Relaxed structures: HfZr2TiO8

In HfZr2TiO8, every Hf atom was replaced by Si, Ge or Nb. Each began in the structure of HfZr2TiO8, and the atoms and the lattice relaxed within its symmetry.

GeZr2TiO8 (I-4), relaxed in PBEsol (VASP):
{"group": "I-4", "cell": {"a": 4.912, "c": 10.461}, "sites": [["Ge", "2d", 0, 0.5, 0.75], ["O", "8g", 0.1786, 0.2786, 0.085], ["O", "8g", 0.1834, 0.7529, 0.6643], ["Ti", "2a", 0, 0, 0], ["Zr", "2b", 0, 0, 0.5], ["Zr", "2c", 0, 0.5, 0.25]]}

GeZr2TiO8 (I-4), held on the lattice of HfZr2TiO8, relaxed in PBEsol (VASP):
{"group": "I-4", "cell": {"a": 5.011, "c": 10.361}, "sites": [["Ge", "2d", 0, 0.5, 0.75], ["O", "8g", 0.175, 0.2796, 0.0843], ["O", "8g", 0.179, 0.755, 0.6651], ["Ti", "2a", 0, 0, 0], ["Zr", "2b", 0, 0, 0.5], ["Zr", "2c", 0, 0.5, 0.25]]}
